Computed properties of SrPbSn2O6 (R3)

This crystal was built from PbSnO3 (R-3) by replacing 50% of the Pb by Sr in an ordered pattern.

How was it computed?
r2SCAN: meta-GGA DFT (our DFT code), gave the structure
G0W0@HSE06: many-body GW (VASP), at the r2SCAN geometry
PBEsol: plane-wave DFT (our DFT code), relaxed for itself

Computing times, on virtual CPUs of a shared AMD EPYC server
Method | k-points | One run
r2SCAN (our DFT code) | 5×5×5 | 47 s on 1 CPU
PBEsol (our DFT code) | 5×5×5 | 34 s on 1 CPU
r2SCAN+rVV10 (our DFT code) | 5×5×5 | 51 s on 2 CPUs
HLE17 (VASP) | 5×5×5 | not given
HSE06 (VASP) | 3×3×3 | not given
HISS (our DFT code) | 3×3×3 | 56 s on 1 CPU
G0W0@HSE06 (VASP) | 3×3×3 | not given
evGW0@PBEsol (VASP) | 3×3×3 | not given
G0W0+BSE (VASP) | 5×5×5 | not given
One run is the wall time to compute the 10-atom cell from scratch, at fixed geometry with those k-points, plus any analysis of its bands, orbitals and charges, which differs between methods. The time of a method with +BSE in its name includes its semilocal bands and screening, but not the run whose gap it borrows.

The G0W0@HSE06 k-mesh misses a band edge, which was reached by a step of 0.22 eV along the r2SCAN bands. Spin-orbit coupling is left out of the properties listed below, though the crystal holds Pb.

Where are the atoms?
The crystal is trigonal (R3). Its primitive cell in extended XYZ format, in Å:
10
Lattice="2.7883 1.6098 5.6208 -2.7883 1.6098 5.6208 0 -3.2196 5.6208" pbc="T T T"
O -0.619 1.666 6.817
O 0.664 -1.658 10.117
O 1.752 -0.297 6.817
O -1.768 0.254 10.117
O -1.133 -1.369 6.817
O 1.104 1.404 10.117
Sn 0 0 11.121
Sn 0 0 5.707
Sr 0 0 14.568
Pb 0 0 2.112

What does the calculation predict?
Property | Method and value
Band gap (eV) | r2SCAN gives 2.97, G0W0@HSE06 gives 4.39, PBEsol gives 2.40
Formation energy (eV/atom) | r2SCAN gives −2.004, PBEsol gives −1.883
Volume per atom (Å³) | r2SCAN gives 15.14, PBEsol gives 14.98
Mean static permittivity | r2SCAN gives 13.5, PBEsol gives 15.0

In r2SCAN the gap is indirect; the valence edge is mainly O p and Pb s. The self-consistent evGW0@PBEsol in the program VASP gives a band gap of 4.03 eV. Excitons were added by the Bethe-Salpeter equation (G0W0+BSE, in VASP), on r2SCAN bands moved rigidly to the gap of G0W0@HSE06. The equation's k-mesh and limited bands can put its refractive index 5% off, or 10% near the absorption edge. Too narrow a borrowed gap puts the excitons too low by as much, and an index too high. In G0W0+BSE, the mean refractive index at 589 nm is 2.13.

What is known of its stability?
At 0 K, r2SCAN finds no imaginary vibration at the zone centre.